TiVSi2 (Pmc21)

TiVSi2 was modelled from TiNbSi2 (Pmc21) by replacing Nb by V.

Our DFT code relaxed the cell in r2SCAN, with our DFT code's soft PAW datasets, plane waves to 500 eV, Gaussian smearing of 0.1 eV. A copy was also relaxed with PBEsol (our DFT code).

Computing times, on virtual CPUs of a shared AMD EPYC server
Method | k-points | One run
r2SCAN (our DFT code) | 11×8×6 | 95 s on 1 CPU
PBEsol (our DFT code) | 11×8×6 | 64 s on 1 CPU
TPSS (VASP) | 11×8×6 | not given
HSE06 (our DFT code) | 9×7×5 | 95 s on 4 CPUs
One run is the wall time to compute the 8-atom cell from scratch, at fixed geometry with those k-points, plus any analysis of its bands, orbitals and charges, which differs between methods.

The resistivity is only the part that phonons cause in a perfect, ordered crystal, by the Boltzmann equation with harmonic phonons and no thermal expansion. In tests, half of 74 compounds measured 1.1 to 2 times r2SCAN's value, or 1.2 to 2.1 times PBEsol's, in part from their defects. A quarter measured more, carbides often several times as much, and a few about a third less than was computed. With a mean free path under about 3 nm a real metal's resistivity begins to saturate. That is left out, and may be why PBEsol puts titanium's and vanadium's about 25% high. Vanadium's is 60% high in r2SCAN, which makes its coupling too strong. The mean over directions is the inverse of the mean conductivity, and is near a polycrystal's value.

data_TiVSi2
_symmetry_space_group_name_H-M 'Pmc21'
_symmetry_Int_Tables_number 26
_cell_length_a 3.626
_cell_length_b 4.875
_cell_length_c 6.264
_cell_angle_alpha 90
_cell_angle_beta 90
_cell_angle_gamma 90
loop_
_atom_site_label
_atom_site_fract_x
_atom_site_fract_y
_atom_site_fract_z
Si1 0 0.6013 0.1314
Si2 0.5 0.1087 0.7209
Ti1 0 0.1167 0.0005
V1 0.5 0.3765 0.3522

Formation energy (eV/atom): r2SCAN gives −0.592, PBEsol gives −0.643
Volume per atom (Å³): r2SCAN gives 13.84, PBEsol gives 13.66
Resistivity from phonons at 300 K (mean over directions), in μΩ cm: r2SCAN gives 49.9, PBEsol gives 63.8
Bulk modulus (GPa): PBEsol gives 171

It has no band gap in r2SCAN, and the states at the Fermi level are mainly V d and Ti d. It has none in HSE06 either.

At 0 K, r2SCAN finds no imaginary vibration in a supercell of 128 atoms, though the machine-learned potential PET-OMat-S finds it unstable, with imaginary vibration in a supercell of 64 atoms (down to 26i cm⁻¹).